Relaxed structures: InSn2N

In InSn2N, every In atom was replaced by Al or Ga. Each began in the structure of InSn2N, and the atoms and the lattice relaxed within its symmetry.

InSn2N (P63/mmc), unstable to distortion according to a learned potential, relaxed in PBE (VASP):
{"group": "P6_3/mmc", "cell": {"a": 3.333, "c": 17.875}, "sites": [["In", "2d", "1/3", "2/3", 0.75], ["N", "2a", 0, 0, 0], ["Sn", "4f", "1/3", "2/3", 0.0836]]}

InSn2N (P63/mmc), unstable to distortion according to a learned potential, relaxed in WC (SIESTA):
{"group": "P6_3/mmc", "cell": {"a": 3.301, "c": 17.653}, "sites": [["In", "2d", "1/3", "2/3", 0.75], ["N", "2a", 0, 0, 0], ["Sn", "4f", "1/3", "2/3", 0.085]]}

AlSn2N (P63/mmc), unstable to distortion according to a learned potential, relaxed in WC (SIESTA):
{"group": "P6_3/mmc", "cell": {"a": 3.265, "c": 16.226}, "sites": [["Al", "2d", "1/3", "2/3", 0.75], ["N", "2a", 0, 0, 0], ["Sn", "4f", "1/3", "2/3", 0.0926]]}

GaSn2N (P63/mmc), unstable to distortion according to a learned potential, relaxed in WC (SIESTA):
{"group": "P6_3/mmc", "cell": {"a": 3.28, "c": 16.404}, "sites": [["Ga", "2d", "1/3", "2/3", 0.75], ["N", "2a", 0, 0, 0], ["Sn", "4f", "1/3", "2/3", 0.0915]]}

AlSn2N (P63/mmc), held on the lattice of InSn2N, relaxed in PBE (VASP):
{"group": "P6_3/mmc", "cell": {"a": 3.332, "c": 17.882}, "sites": [["Al", "2d", "1/3", "2/3", 0.75], ["N", "2a", 0, 0, 0], ["Sn", "4f", "1/3", "2/3", 0.0849]]}

AlSn2N (P63/mmc), held on the lattice of InSn2N, relaxed in WC (SIESTA):
{"group": "P6_3/mmc", "cell": {"a": 3.3, "c": 17.656}, "sites": [["Al", "2d", "1/3", "2/3", 0.75], ["N", "2a", 0, 0, 0], ["Sn", "4f", "1/3", "2/3", 0.0862]]}
